Relaxed structures: RuNi4Al5

In RuNi4Al5, one Al atom in 20 (site 3 of 3) was replaced by Ga, Cd or Pb. All runs used one cell of 40 atoms, in which the atoms and the lattice relaxed.

RuNi4Al5 (P4/mmm), relaxed in r2SCAN (our DFT code):
{"group": "P4/mmm", "cell": {"a": 2.918, "c": 14.205}, "sites": [["Al", "1d", 0.5, 0.5, 0.5], ["Al", "2h", 0.5, 0.5, 0.1027], ["Al", "2h", 0.5, 0.5, 0.3024], ["Ni", "2g", 0, 0, 0.2045], ["Ni", "2g", 0, 0, 0.4002], ["Ru", "1a", 0, 0, 0]]}

RuNi4Al5 (P4/mmm), relaxed in PBEsol (our DFT code):
{"group": "P4/mmm", "cell": {"a": 2.913, "c": 14.218}, "sites": [["Al", "1d", 0.5, 0.5, 0.5], ["Al", "2h", 0.5, 0.5, 0.1031], ["Al", "2h", 0.5, 0.5, 0.3025], ["Ni", "2g", 0, 0, 0.2044], ["Ni", "2g", 0, 0, 0.4002], ["Ru", "1a", 0, 0, 0]]}

RuNi4Al5 (P4/mmm), relaxed in vdW-DF2 (VASP):
{"group": "P4/mmm", "cell": {"a": 2.993, "c": 14.546}, "sites": [["Al", "1d", 0.5, 0.5, 0.5], ["Al", "2h", 0.5, 0.5, 0.1026], ["Al", "2h", 0.5, 0.5, 0.3024], ["Ni", "2g", 0, 0, 0.2046], ["Ni", "2g", 0, 0, 0.4001], ["Ru", "1a", 0, 0, 0]]}

RuNi4Al5 (P4/mmm), relaxed in HSE06 (our DFT code):
{"group": "P4/mmm", "cell": {"a": 2.92, "c": 14.194}, "sites": [["Al", "1d", 0.5, 0.5, 0.5], ["Al", "2h", 0.5, 0.5, 0.1004], ["Al", "2h", 0.5, 0.5, 0.3018], ["Ni", "2g", 0, 0, 0.2034], ["Ni", "2g", 0, 0, 0.3988], ["Ru", "1a", 0, 0, 0]]}

Ga substituting for Al (site 3 of 3) in RuNi4Al5 (P4/mmm), 1 in 20, relaxed in r2SCAN (our DFT code):
{"group": "I4mm", "cell": {"a": 5.84, "c": 28.396}, "sites": [["Al", "2a", 0, 0, 0.0988], ["Al", "2a", 0, 0, 0.1987], ["Al", "2a", 0, 0, 0.301], ["Al", "2a", 0, 0, 0.5002], ["Al", "2a", 0, 0, 0.5989], ["Al", "2a", 0, 0, 0.6987], ["Al", "2a", 0, 0, 0.8014], ["Al", "2a", 0, 0, 0.9012], ["Al", "2a", 0, 0, 0.9999], ["Al", "4b", 0, 0.5, 0.0001], ["Al", "4b", 0, 0.5, 0.0988], ["Al", "4b", 0, 0.5, 0.1987], ["Al", "4b", 0, 0.5, 0.3013], ["Al", "4b", 0, 0.5, 0.4012], ["Ga", "2a", 0, 0, 0.4012], ["Ni", "8c", 0.2495, 0.2495, 0.9501], ["Ni", "8c", 0.2497, 0.2497, 0.8522], ["Ni", "8c", 0.2499, 0.2499, 0.5499], ["Ni", "8c", 0.2499, 0.2499, 0.1478], ["Ru", "8c", 0.2499, 0.2499, 0.75]]}

Ga substituting for Al (site 3 of 3) in RuNi4Al5 (P4/mmm), 1 in 20, relaxed in PBEsol (our DFT code):
{"group": "I4mm", "cell": {"a": 5.828, "c": 28.423}, "sites": [["Al", "2a", 0, 0, 0.0987], ["Al", "2a", 0, 0, 0.1985], ["Al", "2a", 0, 0, 0.3013], ["Al", "2a", 0, 0, 0.5002], ["Al", "2a", 0, 0, 0.5988], ["Al", "2a", 0, 0, 0.6985], ["Al", "2a", 0, 0, 0.8017], ["Al", "2a", 0, 0, 0.9012], ["Al", "2a", 0, 0, 0.9999], ["Al", "4b", 0, 0.5, 0], ["Al", "4b", 0, 0.5, 0.0988], ["Al", "4b", 0, 0.5, 0.1985], ["Al", "4b", 0, 0.5, 0.3015], ["Al", "4b", 0, 0.5, 0.4012], ["Ga", "2a", 0, 0, 0.4012], ["Ni", "8c", 0.2496, 0.2496, 0.9501], ["Ni", "8c", 0.2499, 0.2499, 0.8522], ["Ni", "8c", 0.2499, 0.2499, 0.5499], ["Ni", "8c", 0.2499, 0.2499, 0.1478], ["Ru", "8c", 0.2499, 0.2499, 0.75]]}

Ga substituting for Al (site 3 of 3) in RuNi4Al5 (P4/mmm), 1 in 20, relaxed in vdW-DF2 (VASP):
{"group": "I4mm", "cell": {"a": 5.995, "c": 29.083}, "sites": [["Al", "2a", 0, 0, 0.0003], ["Al", "2a", 0, 0, 0.0988], ["Al", "2a", 0, 0, 0.1987], ["Al", "2a", 0, 0, 0.3007], ["Al", "2a", 0, 0, 0.5005], ["Al", "2a", 0, 0, 0.599], ["Al", "2a", 0, 0, 0.6987], ["Al", "2a", 0, 0, 0.801], ["Al", "2a", 0, 0, 0.9012], ["Al", "4b", 0, 0.5, 0.0002], ["Al", "4b", 0, 0.5, 0.0988], ["Al", "4b", 0, 0.5, 0.1987], ["Al", "4b", 0, 0.5, 0.3011], ["Al", "4b", 0, 0.5, 0.4012], ["Ga", "2a", 0, 0, 0.4012], ["Ni", "8c", 0.2478, 0.2478, 0.9505], ["Ni", "8c", 0.2481, 0.2481, 0.8519], ["Ni", "8c", 0.2497, 0.2497, 0.5501], ["Ni", "8c", 0.2499, 0.2499, 0.1477], ["Ru", "8c", 0.25, 0.25, 0.7498]]}

Ga substituting for Al (site 3 of 3) in RuNi4Al5 (P4/mmm), 1 in 20, relaxed in HSE06 (our DFT code):
{"group": "I4mm", "cell": {"a": 5.842, "c": 28.395}, "sites": [["Al", "2a", 0, 0, 0.0991], ["Al", "2a", 0, 0, 0.1998], ["Al", "2a", 0, 0, 0.3], ["Al", "2a", 0, 0, 0.5002], ["Al", "2a", 0, 0, 0.5992], ["Al", "2a", 0, 0, 0.6998], ["Al", "2a", 0, 0, 0.8003], ["Al", "2a", 0, 0, 0.9008], ["Al", "2a", 0, 0, 0], ["Al", "4b", 0, 0.5, 0.0001], ["Al", "4b", 0, 0.5, 0.0991], ["Al", "4b", 0, 0.5, 0.1998], ["Al", "4b", 0, 0.5, 0.3001], ["Al", "4b", 0, 0.5, 0.4009], ["Ga", "2a", 0, 0, 0.401], ["Ni", "8c", 0.2489, 0.2489, 0.9496], ["Ni", "8c", 0.2492, 0.2492, 0.8516], ["Ni", "8c", 0.2498, 0.2498, 0.5507], ["Ni", "8c", 0.2499, 0.2499, 0.1483], ["Ru", "8c", 0.25, 0.25, 0.7499]]}

Cd substituting for Al (site 3 of 3) in RuNi4Al5 (P4/mmm), 1 in 20, relaxed in r2SCAN (our DFT code):
{"group": "I4mm", "cell": {"a": 5.868, "c": 28.451}, "sites": [["Al", "2a", 0, 0, 0.002], ["Al", "2a", 0, 0, 0.099], ["Al", "2a", 0, 0, 0.1982], ["Al", "2a", 0, 0, 0.3006], ["Al", "2a", 0, 0, 0.5006], ["Al", "2a", 0, 0, 0.5991], ["Al", "2a", 0, 0, 0.6983], ["Al", "2a", 0, 0, 0.7995], ["Al", "2a", 0, 0, 0.9015], ["Al", "4b", 0, 0.5, 0.0007], ["Al", "4b", 0, 0.5, 0.099], ["Al", "4b", 0, 0.5, 0.1983], ["Al", "4b", 0, 0.5, 0.3005], ["Al", "4b", 0, 0.5, 0.4014], ["Cd", "2a", 0, 0, 0.4012], ["Ni", "8c", 0.2394, 0.2394, 0.8503], ["Ni", "8c", 0.24, 0.24, 0.9527], ["Ni", "8c", 0.2487, 0.2487, 0.5507], ["Ni", "8c", 0.2498, 0.2498, 0.1474], ["Ru", "8c", 0.2496, 0.2496, 0.249]]}

Cd substituting for Al (site 3 of 3) in RuNi4Al5 (P4/mmm), 1 in 20, relaxed in PBEsol (our DFT code):
{"group": "I4mm", "cell": {"a": 5.853, "c": 28.493}, "sites": [["Al", "2a", 0, 0, 0.0021], ["Al", "2a", 0, 0, 0.099], ["Al", "2a", 0, 0, 0.198], ["Al", "2a", 0, 0, 0.3011], ["Al", "2a", 0, 0, 0.5004], ["Al", "2a", 0, 0, 0.5991], ["Al", "2a", 0, 0, 0.6981], ["Al", "2a", 0, 0, 0.7996], ["Al", "2a", 0, 0, 0.9014], ["Al", "4b", 0, 0.5, 0.0007], ["Al", "4b", 0, 0.5, 0.0989], ["Al", "4b", 0, 0.5, 0.1981], ["Al", "4b", 0, 0.5, 0.3007], ["Al", "4b", 0, 0.5, 0.4014], ["Cd", "2a", 0, 0, 0.4013], ["Ni", "8c", 0.2395, 0.2395, 0.8503], ["Ni", "8c", 0.2399, 0.2399, 0.9527], ["Ni", "8c", 0.2484, 0.2484, 0.5507], ["Ni", "8c", 0.2498, 0.2498, 0.1474], ["Ru", "8c", 0.2495, 0.2495, 0.249]]}

Cd substituting for Al (site 3 of 3) in RuNi4Al5 (P4/mmm), 1 in 20, relaxed in vdW-DF2 (VASP):
{"group": "I4mm", "cell": {"a": 6.023, "c": 29.202}, "sites": [["Al", "2a", 0, 0, 0.0028], ["Al", "2a", 0, 0, 0.0992], ["Al", "2a", 0, 0, 0.198], ["Al", "2a", 0, 0, 0.3001], ["Al", "2a", 0, 0, 0.5009], ["Al", "2a", 0, 0, 0.5994], ["Al", "2a", 0, 0, 0.6982], ["Al", "2a", 0, 0, 0.7986], ["Al", "2a", 0, 0, 0.9014], ["Al", "4b", 0, 0.5, 0.0009], ["Al", "4b", 0, 0.5, 0.0991], ["Al", "4b", 0, 0.5, 0.1982], ["Al", "4b", 0, 0.5, 0.3002], ["Al", "4b", 0, 0.5, 0.4013], ["Cd", "2a", 0, 0, 0.4011], ["Ni", "8c", 0.2372, 0.2372, 0.8497], ["Ni", "8c", 0.2379, 0.2379, 0.9534], ["Ni", "8c", 0.2481, 0.2481, 0.5512], ["Ni", "8c", 0.2497, 0.2497, 0.1473], ["Ru", "8c", 0.2494, 0.2494, 0.2486]]}

Cd substituting for Al (site 3 of 3) in RuNi4Al5 (P4/mmm), 1 in 20, relaxed in HSE06 (our DFT code):
{"group": "I4mm", "cell": {"a": 5.876, "c": 28.403}, "sites": [["Al", "2a", 0, 0, 0.0019], ["Al", "2a", 0, 0, 0.0993], ["Al", "2a", 0, 0, 0.1993], ["Al", "2a", 0, 0, 0.2995], ["Al", "2a", 0, 0, 0.5006], ["Al", "2a", 0, 0, 0.5994], ["Al", "2a", 0, 0, 0.6993], ["Al", "2a", 0, 0, 0.7985], ["Al", "2a", 0, 0, 0.9012], ["Al", "4b", 0, 0.5, 0.0006], ["Al", "4b", 0, 0.5, 0.0992], ["Al", "4b", 0, 0.5, 0.1993], ["Al", "4b", 0, 0.5, 0.2995], ["Al", "4b", 0, 0.5, 0.4011], ["Cd", "2a", 0, 0, 0.4009], ["Ni", "8c", 0.2387, 0.2387, 0.8498], ["Ni", "8c", 0.2393, 0.2393, 0.9525], ["Ni", "8c", 0.2484, 0.2484, 0.5513], ["Ni", "8c", 0.2497, 0.2497, 0.1477], ["Ru", "8c", 0.2497, 0.2497, 0.2489]]}

Pb substituting for Al (site 3 of 3) in RuNi4Al5 (P4/mmm), 1 in 20, relaxed in r2SCAN (our DFT code):
{"group": "I4mm", "cell": {"a": 5.883, "c": 28.592}, "sites": [["Al", "2a", 0, 0, 0.003], ["Al", "2a", 0, 0, 0.0996], ["Al", "2a", 0, 0, 0.1979], ["Al", "2a", 0, 0, 0.2977], ["Al", "2a", 0, 0, 0.5031], ["Al", "2a", 0, 0, 0.5999], ["Al", "2a", 0, 0, 0.6981], ["Al", "2a", 0, 0, 0.7982], ["Al", "2a", 0, 0, 0.9014], ["Al", "4b", 0, 0.5, 0.0015], ["Al", "4b", 0, 0.5, 0.0995], ["Al", "4b", 0, 0.5, 0.1982], ["Al", "4b", 0, 0.5, 0.2993], ["Al", "4b", 0, 0.5, 0.4012], ["Ni", "8c", 0.2386, 0.2386, 0.8494], ["Ni", "8c", 0.2392, 0.2392, 0.9536], ["Ni", "8c", 0.2489, 0.2489, 0.5517], ["Ni", "8c", 0.2498, 0.2498, 0.1474], ["Pb", "2a", 0, 0, 0.401], ["Ru", "8c", 0.2498, 0.2498, 0.2482]]}

Pb substituting for Al (site 3 of 3) in RuNi4Al5 (P4/mmm), 1 in 20, relaxed in PBEsol (our DFT code):
{"group": "I4mm", "cell": {"a": 5.873, "c": 28.587}, "sites": [["Al", "2a", 0, 0, 0.0031], ["Al", "2a", 0, 0, 0.0995], ["Al", "2a", 0, 0, 0.1977], ["Al", "2a", 0, 0, 0.2981], ["Al", "2a", 0, 0, 0.503], ["Al", "2a", 0, 0, 0.5999], ["Al", "2a", 0, 0, 0.6979], ["Al", "2a", 0, 0, 0.7983], ["Al", "2a", 0, 0, 0.9014], ["Al", "4b", 0, 0.5, 0.0015], ["Al", "4b", 0, 0.5, 0.0994], ["Al", "4b", 0, 0.5, 0.1979], ["Al", "4b", 0, 0.5, 0.2996], ["Al", "4b", 0, 0.5, 0.4013], ["Ni", "8c", 0.2383, 0.2383, 0.8494], ["Ni", "8c", 0.2389, 0.2389, 0.9536], ["Ni", "8c", 0.2487, 0.2487, 0.5516], ["Ni", "8c", 0.2498, 0.2498, 0.1474], ["Pb", "2a", 0, 0, 0.4011], ["Ru", "8c", 0.2497, 0.2497, 0.2482]]}

Pb substituting for Al (site 3 of 3) in RuNi4Al5 (P4/mmm), 1 in 20, relaxed in vdW-DF2 (VASP):
{"group": "I4mm", "cell": {"a": 6.053, "c": 29.263}, "sites": [["Al", "2a", 0, 0, 0.0041], ["Al", "2a", 0, 0, 0.0996], ["Al", "2a", 0, 0, 0.1976], ["Al", "2a", 0, 0, 0.2969], ["Al", "2a", 0, 0, 0.5037], ["Al", "2a", 0, 0, 0.6], ["Al", "2a", 0, 0, 0.6979], ["Al", "2a", 0, 0, 0.797], ["Al", "2a", 0, 0, 0.9017], ["Al", "4b", 0, 0.5, 0.0016], ["Al", "4b", 0, 0.5, 0.0994], ["Al", "4b", 0, 0.5, 0.1981], ["Al", "4b", 0, 0.5, 0.2991], ["Al", "4b", 0, 0.5, 0.4014], ["Ni", "8c", 0.2339, 0.2339, 0.8487], ["Ni", "8c", 0.2356, 0.2356, 0.9548], ["Ni", "8c", 0.2484, 0.2484, 0.552], ["Ni", "8c", 0.2497, 0.2497, 0.1471], ["Pb", "2a", 0, 0, 0.4009], ["Ru", "8c", 0.2496, 0.2496, 0.2477]]}

Pb substituting for Al (site 3 of 3) in RuNi4Al5 (P4/mmm), 1 in 20, relaxed in HSE06 (our DFT code):
{"group": "I4mm", "cell": {"a": 5.874, "c": 28.652}, "sites": [["Al", "2a", 0, 0, 0.0027], ["Al", "2a", 0, 0, 0.0998], ["Al", "2a", 0, 0, 0.1988], ["Al", "2a", 0, 0, 0.2967], ["Al", "2a", 0, 0, 0.5033], ["Al", "2a", 0, 0, 0.6003], ["Al", "2a", 0, 0, 0.699], ["Al", "2a", 0, 0, 0.7975], ["Al", "2a", 0, 0, 0.9011], ["Al", "4b", 0, 0.5, 0.0016], ["Al", "4b", 0, 0.5, 0.0998], ["Al", "4b", 0, 0.5, 0.199], ["Al", "4b", 0, 0.5, 0.2982], ["Al", "4b", 0, 0.5, 0.4011], ["Ni", "8c", 0.2396, 0.2396, 0.9535], ["Ni", "8c", 0.2396, 0.2396, 0.8487], ["Ni", "8c", 0.2486, 0.2486, 0.5525], ["Ni", "8c", 0.2497, 0.2497, 0.1476], ["Pb", "2a", 0, 0, 0.4009], ["Ru", "8c", 0.2499, 0.2499, 0.248]]}
